Relaxed structures: Ta2O5

In Ta2O5, every Ta atom was replaced by V or Nb. Each began in the structure of Ta2O5, and the atoms and the lattice relaxed within its symmetry.

Ta2O5 (I4/mmm), unstable to distortion according to a learned potential, relaxed in r2SCAN (our DFT code):
{"group": "I4/mmm", "cell": {"a": 5.247, "c": 9.554}, "sites": [["O", "2a", 0, 0, 0], ["O", "8f", 0.25, 0.25, 0.25], ["Ta", "4e", 0, 0, 0.1972]]}

V2O5 (I4/mmm), unstable to distortion according to a learned potential, relaxed in r2SCAN (our DFT code):
{"group": "I4/mmm", "cell": {"a": 4.933, "c": 8.726}, "sites": [["O", "2a", 0, 0, 0], ["O", "8f", 0.25, 0.25, 0.25], ["V", "4e", 0, 0, 0.1998]]}

Nb2O5 (I4/mmm), unstable to distortion according to a learned potential, relaxed in PBE (SIESTA):
{"group": "I4/mmm", "cell": {"a": 5.29, "c": 9.632}, "sites": [["Nb", "4e", 0, 0, 0.1973], ["O", "2a", 0, 0, 0], ["O", "8f", 0.25, 0.25, 0.25]]}

V2O5 (I4/mmm), held on the lattice of Ta2O5, relaxed in r2SCAN (our DFT code):
{"group": "I4/mmm", "cell": {"a": 5.247, "c": 9.554}, "sites": [["O", "2a", 0, 0, 0], ["O", "8f", 0.25, 0.25, 0.25], ["V", "4e", 0, 0, 0.1968]]}

V2O5 (I4/mmm), held on the lattice of Ta2O5, relaxed in PBE (SIESTA):
{"group": "I4/mmm", "cell": {"a": 5.293, "c": 9.57}, "sites": [["O", "2a", 0, 0, 0], ["O", "8f", 0.25, 0.25, 0.25], ["V", "4e", 0, 0, 0.1971]]}
